Relaxed structures: MgZnCl4

One point defect at a time was put into MgZnCl4: Cl vacancy (next to 1 Mg and 2 Zn); Zn vacancy; Mg-on-Zn antisite. The perfect cell has 24 atoms. Its lattice was held, and the atoms relaxed.

A neutral Cl vacancy (next to 1 Mg and 2 Zn) in MgZnCl4 (P2/m), 24-atom cell, spin-polarized, relaxed in PBE+D3(BJ) (GPAW):
23
Lattice="-5.8073 0 -6.1928 5.8181 0 -6.2029 5.8127 -7.1629 -0.005" pbc="T T T"
Cl 1.402 -1.781 -11.364
Cl 4.503 -3.504 -10.289
Cl -1.337 -0.01 -10.291
Zn 5.81 -5.375 -9.327
Zn 0.056 -1.857 -9.282
Cl 7.263 -7.134 -8.364
Cl 1.37 -3.505 -8.243
Cl 4.458 -1.779 -7.292
Cl 4.448 -5.378 -7.234
Cl -1.366 -1.696 -7.174
Mg 5.956 -7.109 -6.312
Mg 0.01 -7.145 -6.2
Mg 0.005 -3.56 -6.245
Mg 5.813 -3.581 -6.16
Cl 1.39 -5.343 -5.161
Cl 7.171 -5.37 -5.134
Cl 1.352 -1.713 -5.103
Cl 4.388 -3.547 -4.129
Zn 5.3 -5.772 -3.322
Zn 0.185 -1.861 -2.991
Cl 1.36 0 -2.081
Cl 1.43 -3.644 -2.032
Cl 4.388 -5.377 -1.02

A neutral Zn vacancy in MgZnCl4 (P2/m), 24-atom cell, spin-polarized, relaxed in PBE+D3(BJ) (GPAW):
{"group": "C2/m", "cell": {"a": 11.625, "b": 14.326, "c": 8.49, "beta": 133.11}, "sites": [["Cl", "4i", 0.1775, 0, 0.1347], ["Cl", "4i", 0.2194, 0.5, 0.1668], ["Cl", "8j", 0.0243, 0.3769, 0.3325], ["Cl", "8j", 0.0417, 0.127, 0.3444], ["Cl", "8j", 0.2116, 0.2533, 0.1649], ["Mg", "8j", 0.2424, 0.125, 0.9993], ["Zn", "2c", 0, 0, 0.5], ["Zn", "4h", 0, 0.2528, 0.5]]}

A neutral Mg-on-Zn antisite in MgZnCl4 (P2/m), 24-atom cell, relaxed in PBE+D3(BJ) (GPAW):
{"group": "C2/m", "cell": {"a": 11.625, "b": 14.326, "c": 8.49, "beta": 133.11}, "sites": [["Cl", "4i", 0.2139, 0, 0.1658], ["Cl", "4i", 0.2155, 0.5, 0.1696], ["Cl", "8j", 0.0357, 0.3737, 0.3339], ["Cl", "8j", 0.0364, 0.1249, 0.3368], ["Cl", "8j", 0.2159, 0.2497, 0.1697], ["Mg", "2d", 0, 0.5, 0.5], ["Mg", "8j", 0.2496, 0.1252, 0.9985], ["Zn", "2c", 0, 0, 0.5], ["Zn", "4h", 0, 0.2498, 0.5]]}
